Relaxed structures: CO2

In CO2, every O atom was replaced by S, Se or Te. Each began in the structure of CO2, and the atoms and the lattice relaxed within its symmetry.

CO2 (C2/c), relaxed in optB88-vdW (VASP):
{"group": "C2/c", "cell": {"a": 5.994, "b": 6.103, "c": 4.979, "beta": 102.4}, "sites": [["C", "4d", 0.25, 0.25, 0.5], ["O", "8f", 0.2418, 0.345, 0.7026]]}

CO2 (C2/c), relaxed in LDA (SIESTA):
{"group": "C2/c", "cell": {"a": 5.753, "b": 5.799, "c": 4.664, "beta": 109.33}, "sites": [["C", "4d", 0.25, 0.25, 0.5], ["O", "8f", 0.2397, 0.3495, 0.7172]]}

CSe2 (C2/c), relaxed in LDA (SIESTA):
{"group": "C2/c", "cell": {"a": 8.027, "b": 7.999, "c": 5.833, "beta": 123.19}, "sites": [["C", "4c", 0.25, 0.25, 0], ["Se", "8f", 0.2261, 0.3726, 0.2238]]}

CTe2 (Ibam), relaxed in optB88-vdW (VASP):
{"group": "Ibam", "cell": {"a": 6.456, "b": 8.647, "c": 7.264}, "sites": [["C", "4c", 0, 0, 0], ["Te", "8j", 0.2411, 0.132, 0.5]]}
